Relaxed structures: RuPd2NiGe2

Films of RuPd2NiGe2 with (001) faces were cut to different thicknesses. Each has the bulk's composition, and bare surfaces. The in-plane lattice was held at the bulk's, and all atoms relaxed.

The (001) surface of RuPd2NiGe2 (P-4m2), 6.4 Å film, relaxed in PBEsol (Quantum ESPRESSO):
6
Lattice="3.6331 0 0 0 3.6331 0 0 0 17.7492" pbc="T T F"
Pd 1.817 0 6.739
Ge 0 1.817 7.171
Ru 0 0 8.875
Ni 1.817 1.817 8.875
Ge 1.817 0 10.578
Pd 0 1.817 11.011

The (001) surface of RuPd2NiGe2 (P-4m2), 12.8 Å film, relaxed in PBEsol (Quantum ESPRESSO):
12
Lattice="3.6331 0 0 0 3.6331 0 0 0 24.162" pbc="T T F"
Pd 1.817 0 6.732
Ge 0 1.817 7.179
Ru 0 0 8.87
Ni 1.817 1.817 8.868
Ge 1.817 0 10.48
Pd 0 1.817 11.247
Pd 1.817 0 12.915
Ge 0 1.817 13.682
Ru 0 0 15.292
Ni 1.817 1.817 15.294
Ge 1.817 0 16.983
Pd 0 1.817 17.43

The (001) surface of RuPd2NiGe2 (P-4m2), 19.2 Å film, relaxed in PBEsol (Quantum ESPRESSO):
18
Lattice="3.6331 0 0 0 3.6331 0 0 0 30.5747" pbc="T T F"
Pd 1.817 0 6.733
Ge 0 1.817 7.18
Ru 0 0 8.871
Ni 1.817 1.817 8.869
Ge 1.817 0 10.48
Pd 0 1.817 11.249
Pd 1.817 0 12.912
Ge 0 1.817 13.689
Ru 0 0 15.287
Ni 1.817 1.817 15.287
Ge 1.817 0 16.886
Pd 0 1.817 17.662
Pd 1.817 0 19.326
Ge 0 1.817 20.094
Ru 0 0 21.704
Ni 1.817 1.817 21.706
Ge 1.817 0 23.395
Pd 0 1.817 23.841
